Pd4Te (P-421c)

Pd4Te was modelled from Pd4S (P-421c) by replacing S by Te.

How was it computed?
Our DFT code relaxed the cell in r2SCAN, with our DFT code's soft PAW datasets, plane waves to 500 eV, Gaussian smearing of 0.1 eV. A copy was also relaxed with the hybrid HSE06 (our DFT code) and PBEsol (our DFT code).

Computing times, on virtual CPUs of a shared AMD EPYC server
Method | k-points | One run
r2SCAN (our DFT code) | 6×6×6 | 96 s on 1 CPU
PBEsol (our DFT code) | 6×6×6 | 59 s on 1 CPU
TM (VASP) | 6×6×6 | not given
HSE06 (our DFT code) | 6×6×6 | 76 s on 8 CPUs
One run is the wall time to compute the 10-atom cell from scratch, at fixed geometry with those k-points, plus any analysis of its bands, orbitals and charges, which differs between methods.

HSE06 tends to make a metal's bands too wide and its moments too large, so a GGA is often nearer to measurement. The density of states is a broadened average over interpolated bands, and can be 20% or more from the value at the Fermi level itself.

Where are the atoms?
data_Pd4Te
_symmetry_space_group_name_H-M 'P-421c'
_symmetry_Int_Tables_number 114
_cell_length_a 5.453
_cell_length_b 5.453
_cell_length_c 5.773
_cell_angle_alpha 90
_cell_angle_beta 90
_cell_angle_gamma 90
loop_
_atom_site_label
_atom_site_fract_x
_atom_site_fract_y
_atom_site_fract_z
Te1 0 0 0
Pd1 0.1098 0.2724 0.354

What does the calculation predict?
Property | Method and value
Formation energy (eV/atom) | r2SCAN gives −0.203, HSE06 gives −0.403, PBEsol gives −0.182
Volume per atom (Å³) | r2SCAN gives 17.17, HSE06 gives 17.04, PBEsol gives 16.66
Bulk modulus (GPa) | r2SCAN gives 140, PBEsol gives 157
Density of states within 0.4 eV of E_F (states/eV per atom) | r2SCAN gives 0.44, HSE06 gives 0.32, PBEsol gives 0.46
Shear modulus (GPa) | r2SCAN gives 28, PBEsol gives 31
Debye temperature from elasticity (K) | r2SCAN gives 211, PBEsol gives 221

It has no band gap in r2SCAN, and the states at the Fermi level are mainly Pd d. It has none in HSE06 either. Local-orbital PBEsol in the program CP2K disagrees on the formation energy, giving −0.044 eV/atom.

What is known of its stability?
At 0 K, PBEsol finds no imaginary vibration at the zone centre, though the machine-learned potential SevenNet-l3i5 finds a vibration that is very soft or unstable.